Relaxed structures: Rh3Pt5

One point defect at a time was put into Rh3Pt5: Rh vacancy (next to 8 Pt and 4 Rh); Pt vacancy (next to 8 Pt and 4 Rh). The perfect cell has 32 atoms. Its lattice was held, and the atoms relaxed.

Rh3Pt5 (C2), relaxed in r2SCAN:
{"group": "C2", "cell": {"a": 5.494, "b": 5.494, "c": 8.262, "beta": 109.42}, "sites": [["Pt", "2a", 0, 0.5001, 0], ["Pt", "4c", 0.127, 0.75, 0.7539], ["Pt", "4c", 0.2498, 0.5, 0.4994], ["Rh", "2a", 0, 0.9999, 0], ["Rh", "4c", 0.1275, 0.25, 0.755]]}

Rh3Pt5 (C2), relaxed in PBEsol:
{"group": "C2", "cell": {"a": 5.463, "b": 5.463, "c": 8.215, "beta": 109.42}, "sites": [["Pt", "2a", 0, 0.5001, 0], ["Pt", "4c", 0.1269, 0.75, 0.7537], ["Pt", "4c", 0.2499, 0.5, 0.4997], ["Rh", "2a", 0, 0, 0], ["Rh", "4c", 0.1272, 0.25, 0.7544]]}

A neutral Rh vacancy (next to 8 Pt and 4 Rh) in Rh3Pt5 (C2), 32-atom cell, relaxed in r2SCAN:
{"group": "C2", "cell": {"a": 10.988, "b": 10.988, "c": 8.262, "beta": 109.42}, "sites": [["Pt", "2a", 0, 0.2454, 0], ["Pt", "2a", 0, 0.7548, 0], ["Pt", "4c", 0.062, 0.8776, 0.7586], ["Pt", "4c", 0.0644, 0.3754, 0.7548], ["Pt", "4c", 0.1231, 0.7505, 0.4947], ["Pt", "4c", 0.1246, 0.9994, 0.5006], ["Pt", "4c", 0.1248, 0.2494, 0.4964], ["Pt", "4c", 0.1258, 0.5006, 0.501], ["Pt", "4c", 0.1829, 0.1219, 0.2407], ["Pt", "4c", 0.1865, 0.6251, 0.2452], ["Pt", "4c", 0.2448, 0.0001, 0.9977], ["Rh", "2a", 0, 0.4998, 0], ["Rh", "4c", 0.0625, 0.1244, 0.7576], ["Rh", "4c", 0.0662, 0.6256, 0.7578], ["Rh", "4c", 0.1839, 0.8768, 0.2399], ["Rh", "4c", 0.1866, 0.3732, 0.2442], ["Rh", "4c", 0.2496, 0.2501, 0.9993]]}

A neutral Rh vacancy (next to 8 Pt and 4 Rh) in Rh3Pt5 (C2), 32-atom cell, relaxed in PBEsol:
{"group": "C2", "cell": {"a": 10.926, "b": 10.926, "c": 8.215, "beta": 109.42}, "sites": [["Pt", "2a", 0, 0.2461, 0], ["Pt", "2a", 0, 0.754, 0], ["Pt", "4c", 0.0619, 0.8775, 0.7582], ["Pt", "4c", 0.0643, 0.3754, 0.7546], ["Pt", "4c", 0.1234, 0.7504, 0.4957], ["Pt", "4c", 0.1246, 0.9994, 0.5002], ["Pt", "4c", 0.1249, 0.2495, 0.4972], ["Pt", "4c", 0.1257, 0.5005, 0.5009], ["Pt", "4c", 0.1829, 0.122, 0.241], ["Pt", "4c", 0.1865, 0.6251, 0.2455], ["Pt", "4c", 0.2456, 0, 0.9978], ["Rh", "2a", 0, 0.4998, 0], ["Rh", "4c", 0.0625, 0.1246, 0.7565], ["Rh", "4c", 0.0657, 0.6256, 0.7566], ["Rh", "4c", 0.1844, 0.8765, 0.2411], ["Rh", "4c", 0.1869, 0.3733, 0.2453], ["Rh", "4c", 0.2498, 0.2501, 0.9996]]}

A neutral Pt vacancy (next to 8 Pt and 4 Rh) in Rh3Pt5 (C2), 32-atom cell, relaxed in r2SCAN:
31
Lattice="0 -7.7699 0 7.7699 0 0 -1.9425 -1.9425 7.7918" pbc="T T T"
Rh 7.759 -7.765 0.011
Pt 5.821 -5.834 0.027
Pt 1.949 -1.937 0.016
Pt 5.823 -1.936 0.008
Rh 1.961 -7.759 1.932
Rh 5.808 -7.768 1.934
Rh 1.972 -3.892 1.932
Rh 5.797 -3.889 1.931
Pt 3.877 -1.994 1.949
Pt 0.007 -1.95 1.942
Pt 0.008 -5.822 1.953
Pt 3.878 -5.772 1.969
Pt 0.001 -7.769 3.904
Pt 3.883 -7.768 3.899
Pt 1.999 -5.77 3.915
Pt 5.773 -5.771 3.893
Pt 0.002 -3.886 3.902
Pt 1.997 -1.998 3.886
Pt 5.772 -1.999 3.866
Pt 3.896 -5.776 5.839
Pt 3.894 -1.997 5.816
Pt -0.011 -1.948 5.843
Rh 1.964 -7.777 5.865
Rh 5.806 -7.782 5.861
Pt -0.01 -5.821 5.857
Rh 1.97 -3.877 5.863
Rh 5.801 -3.876 5.856
Pt 0.006 -7.774 7.784
Rh 1.952 -5.833 7.786
Rh 5.815 -5.833 7.774
Rh 1.953 -1.936 7.757

A neutral Pt vacancy (next to 8 Pt and 4 Rh) in Rh3Pt5 (C2), 32-atom cell, relaxed in PBEsol:
31
Lattice="0 -7.7261 0 7.7261 0 0 -1.9315 -1.9315 7.7478" pbc="T T T"
Rh 7.717 -7.722 0.008
Pt 5.789 -5.8 0.022
Pt 1.937 -1.927 0.012
Pt 5.791 -1.927 0.005
Rh 1.949 -7.717 1.923
Rh 5.777 -7.724 1.922
Pt 0.007 -5.79 1.938
Rh 1.957 -3.869 1.924
Rh 5.768 -3.867 1.921
Pt 3.856 -1.98 1.939
Pt 0.007 -1.937 1.927
Pt 3.857 -5.743 1.956
Pt 5.744 -1.985 3.85
Pt 0.001 -7.725 3.879
Pt 3.862 -7.725 3.876
Pt 1.982 -5.741 3.891
Pt 5.746 -5.742 3.873
Pt 0.001 -3.864 3.878
Pt 1.981 -1.984 3.867
Rh 1.951 -7.732 5.83
Rh 5.776 -7.736 5.826
Pt -0.009 -5.79 5.825
Pt 3.873 -5.748 5.807
Rh 1.954 -3.856 5.829
Rh 5.773 -3.856 5.822
Pt 3.871 -1.982 5.787
Pt -0.009 -1.935 5.813
Pt 0.006 -7.729 7.742
Rh 1.94 -5.799 7.744
Rh 5.784 -5.8 7.734
Rh 1.94 -1.927 7.72
